Relaxed structures: Ba2NiCu

Films of Ba2NiCu with (11-20) faces were cut to different thicknesses. Each has the bulk's composition, and bare surfaces. The in-plane lattice was held at the bulk's, and all atoms relaxed.

Ba2NiCu (R3m), relaxed in r2SCAN+rVV10:
{"group": "R3m", "cell": {"a": 4.301, "c": 24.933}, "sites": [["Ba", "3a", 0, 0, 0.0001], ["Ba", "3a", 0, 0, 0.1646], ["Cu", "3a", 0, 0, 0.7491], ["Ni", "3a", 0, 0, 0.4155]]}

The (11-20) surface of Ba2NiCu (R3m), 4.3 Å film, relaxed in r2SCAN:
8
Lattice="8.7848 0.0434 0 -2.1783 7.1921 0 0 0 15.1378" pbc="T T F"
Cu 1.797 1.275 6.273
Ba -1.118 3.884 6.463
Ba 2.725 5.139 6.451
Ni 0.2 6.498 7.342
Ni 1.289 2.902 7.796
Ba -0.028 0.288 8.675
Ba 3.814 1.543 8.687
Cu 0.708 4.871 8.865

The (11-20) surface of Ba2NiCu (R3m), 4.3 Å film, relaxed in PBEsol:
8
Lattice="8.5047 0.0012 0 -2.1428 7.0748 0 0 0 15.1378" pbc="T T F"
Cu 1.708 1.341 6.274
Ba -1.11 3.769 6.481
Ba 2.655 4.978 6.468
Ni 0.157 6.392 7.227
Ni 1.229 2.855 7.911
Ba -0.039 0.232 8.657
Ba 3.726 1.44 8.67
Cu 0.637 4.879 8.863

The (11-20) surface of Ba2NiCu (R3m), 4.3 Å film, relaxed in r2SCAN+rVV10:
8
Lattice="8.6706 0.0314 0 -2.1595 7.13 0 0 0 15.1378" pbc="T T F"
Cu 1.781 1.251 6.26
Ba 2.689 5.116 6.434
Ba -1.123 3.841 6.451
Ni 0.188 6.431 7.352
Ni 1.268 2.866 7.785
Ba -0.043 0.276 8.687
Ba 3.769 1.551 8.704
Cu 0.701 4.816 8.878

The (11-20) surface of Ba2NiCu (R3m), 6.4 Å film, relaxed in r2SCAN:
12
Lattice="8.7848 0.0434 0 -2.1783 7.1921 0 0 0 17.2757" pbc="T T F"
Ba -0.995 3.697 6.399
Ba 2.757 4.848 6.395
Cu 1.652 1.705 6.642
Ni 0.171 6.608 6.766
Ba 4.007 1.257 8.638
Ni 1.26 2.945 8.638
Cu 0.58 5.321 8.638
Ba 6.58 7.188 8.638
Ni 0.171 6.608 10.51
Cu 1.652 1.705 10.633
Ba -0.995 3.697 10.877
Ba 2.757 4.848 10.881

The (11-20) surface of Ba2NiCu (R3m), 6.4 Å film, relaxed in PBEsol:
12
Lattice="8.5047 0.0012 0 -2.1428 7.0748 0 0 0 17.2757" pbc="T T F"
Ba -1.01 3.625 6.439
Ba 2.675 4.759 6.431
Cu 1.59 1.682 6.615
Ni 0.135 6.482 6.754
Ba 3.876 1.215 8.638
Ni 1.21 2.875 8.638
Cu 0.54 5.219 8.638
Ba 6.332 7.037 8.638
Ni 0.135 6.482 10.522
Cu 1.59 1.682 10.66
Ba -1.01 3.625 10.836
Ba 2.675 4.759 10.845

The (11-20) surface of Ba2NiCu (R3m), 6.4 Å film, relaxed in r2SCAN+rVV10:
12
Lattice="8.6706 0.0314 0 -2.1595 7.13 0 0 0 17.2757" pbc="T T F"
Ba -1.006 3.657 6.394
Ba 2.73 4.816 6.386
Cu 1.63 1.691 6.636
Ni 0.161 6.543 6.769
Ba 3.969 1.253 8.638
Ni 1.24 2.907 8.638
Cu 0.57 5.263 8.638
Ba 6.469 7.111 8.638
Ni 0.161 6.543 10.507
Cu 1.63 1.691 10.639
Ba -1.006 3.657 10.882
Ba 2.73 4.816 10.89

The (11-20) surface of Ba2NiCu (R3m), 8.6 Å film, relaxed in r2SCAN:
16
Lattice="8.7848 0.0434 0 -2.1783 7.1921 0 0 0 19.4135" pbc="T T F"
Ba -0.997 3.74 6.369
Ba 2.744 4.835 6.374
Cu 1.66 1.667 6.646
Ni 0.186 6.58 6.862
Ba 4.029 1.23 8.58
Ni 1.247 3.027 8.559
Ba 6.568 7.2 8.586
Cu 0.557 5.356 8.8
Cu 1.646 1.76 10.614
Ba 7.658 3.604 10.828
Ba 2.94 4.826 10.834
Ni 0.158 6.623 10.855
Ni 1.275 2.984 12.552
Cu 0.571 5.263 12.768
Ba 0.092 0.144 13.044
Ba 3.833 1.238 13.04

The (11-20) surface of Ba2NiCu (R3m), 8.6 Å film, relaxed in PBEsol:
16
Lattice="8.5047 0.0012 0 -2.1428 7.0748 0 0 0 19.4135" pbc="T T F"
Ba -1.009 3.661 6.429
Ba 2.656 4.748 6.426
Cu 1.599 1.635 6.614
Ni 0.153 6.447 6.851
Ni 1.193 2.966 8.545
Ba 3.899 1.197 8.586
Ba 6.321 7.044 8.593
Cu 0.514 5.266 8.815
Cu 1.585 1.729 10.599
Ba 7.392 3.506 10.821
Ba 2.828 4.734 10.827
Ni 0.122 6.503 10.869
Ni 1.224 2.909 12.562
Cu 0.528 5.172 12.799
Ba 0.063 0.124 12.985
Ba 3.727 1.211 12.987

The (11-20) surface of Ba2NiCu (R3m), 8.6 Å film, relaxed in r2SCAN+rVV10:
16
Lattice="8.6706 0.0314 0 -2.1595 7.13 0 0 0 19.4135" pbc="T T F"
Ba -1.007 3.694 6.37
Ba 2.714 4.803 6.368
Cu 1.638 1.653 6.65
Ni 0.175 6.517 6.87
Ba 3.995 1.225 8.588
Ni 1.228 2.993 8.566
Ba 6.455 7.118 8.593
Cu 0.544 5.305 8.805
Cu 1.623 1.74 10.609
Ba 7.534 3.553 10.821
Ba 2.915 4.79 10.826
Ni 0.148 6.558 10.847
Ni 1.255 2.952 12.544
Cu 0.558 5.218 12.763
Ba 0.073 0.129 13.043
Ba 3.794 1.238 13.046
